Relaxed structures: InGaSTe

One point defect at a time was put into InGaSTe: S vacancy (next to 1 Ga and 2 In); In vacancy (next to 1 In and 3 Te); Ga-on-In antisite (next to 1 In and 3 S). The perfect cell has 32 atoms. Its lattice was held, and the atoms relaxed.

InGaSTe (Pm), relaxed in PBEsol:
{"group": "Pm", "cell": {"a": 4.811, "b": 4.049, "c": 10.601, "beta": 91.53}, "sites": [["Ga", "1a", 0.1201, 0, 0.1219], ["Ga", "1a", 0.9119, 0, 0.9015], ["In", "1b", 0.4316, 0.5, 0.6088], ["In", "1b", 0.6304, 0.5, 0.3655], ["S", "1a", 0.9432, 0, 0.3247], ["S", "1b", 0.389, 0.5, 0.1539], ["Te", "1a", 0.0247, 0, 0.653], ["Te", "1b", 0.549, 0.5, 0.8707]]}

A neutral S vacancy (next to 1 Ga and 2 In) in InGaSTe (Pm), 32-atom cell, relaxed in PBEsol:
31
Lattice="-4.8107 8.0989 0.0716 -4.8107 -8.0989 0.0716 4.685 0 10.5284" pbc="T T T"
Ga -4.04 4.113 1.211
Ga -8.986 0.133 1.387
Ga -4.448 -3.97 1.458
Ga -4.548 0.271 1.567
S -2.863 2.026 1.63
S -7.589 -1.887 1.672
S -3.033 -5.907 1.75
S -3.366 -1.838 1.906
S -0.258 -0.037 3.407
S -4.958 4.129 3.395
S -5.35 -4.054 3.613
In -6.084 1.586 3.62
In -1.788 -2.033 3.832
In -1.824 1.911 3.913
In -2.568 5.573 3.998
In -2.585 -6.118 6.214
In -2.717 -2.082 6.454
In -2.863 1.99 6.504
In -2.791 6.096 6.721
Te 0.118 3.997 6.823
Te 0.111 0.066 6.921
Te 0.018 -4.055 6.981
Te -4.767 -0.094 6.97
Te 2.49 1.988 9.068
Te -2.249 -1.953 9.229
Te -2.265 2.081 9.264
Te 2.614 -2.061 9.396
Ga -0.403 4.03 9.458
Ga -0.654 -4.072 9.621
Ga -5.343 0.035 9.634
Ga -0.483 0.086 9.6

A neutral In vacancy (next to 1 In and 3 Te) in InGaSTe (Pm), 32-atom cell, spin-polarized, relaxed in PBEsol:
31
Lattice="-4.8107 8.0989 0.0716 -4.8107 -8.0989 0.0716 4.685 0 10.5284" pbc="T T T"
Ga -4.338 -0.218 1.323
Ga -4.338 4.267 1.323
Ga -4.138 -4.11 1.354
Ga -8.948 0.061 1.425
S -3.044 2.025 1.426
S -2.854 -2.111 1.63
S -7.665 -1.939 1.701
S -7.668 2.025 1.788
S -0.321 0.014 3.394
S -5.132 -4.063 3.466
S -5.056 0.009 3.489
S -5.056 4.04 3.489
In -1.839 2.025 3.818
In -1.75 -2.058 3.897
In -6.561 -1.991 3.969
In -2.037 -6.074 4.346
In -2.953 -2.092 6.427
In -2.953 6.141 6.427
In -2.764 2.025 6.513
Te -0.054 -4.118 6.923
Te 0.131 0.262 6.939
Te 0.131 3.788 6.939
Te -4.865 0.068 6.994
Te 2.494 -2.012 9.11
Te -2.317 -2.037 9.182
Te -2.284 2.025 9.344
Ga -0.559 -0.047 9.497
Ga -0.559 4.096 9.497
Ga -0.488 -3.99 9.595
Te 2.484 2.025 9.577
Ga -5.299 -0.06 9.666

A neutral Ga-on-In antisite (next to 1 In and 3 S) in InGaSTe (Pm), 32-atom cell, relaxed in PBEsol:
32
Lattice="-4.8107 8.0989 0.0716 -4.8107 -8.0989 0.0716 4.685 0 10.5284" pbc="T T T"
Ga 0.551 -0.001 1.314
Ga -4.26 -4.048 1.385
Ga -4.257 0.05 1.356
Ga -4.257 3.999 1.356
S -3.016 -1.992 1.712
S -2.907 2.025 1.656
S -3.016 6.042 1.712
S -2.956 -6.074 1.771
S -5.145 -4.024 3.541
S -0.335 -0.026 3.47
S -5.23 0.121 3.496
S -5.23 3.928 3.496
In -1.842 -2.064 3.915
Ga -6.611 2.025 3.854
In -1.823 2.025 3.915
In -6.653 -1.986 3.986
In -2.717 -6.074 6.322
In -2.794 -2.028 6.521
In -2.813 2.025 6.51
In -2.794 6.078 6.521
Te 0.047 -4.045 6.927
Te 0.079 0.031 6.904
Te 0.079 4.018 6.904
Te -4.763 -0.005 6.999
Te 2.532 2.025 9.102
Te 2.564 -2.038 9.213
Te -2.247 -2.011 9.285
Te -2.272 2.025 9.283
Ga -0.504 0.022 9.547
Ga -0.504 4.027 9.547
Ga -0.541 -4.072 9.576
Ga -5.352 0.023 9.648
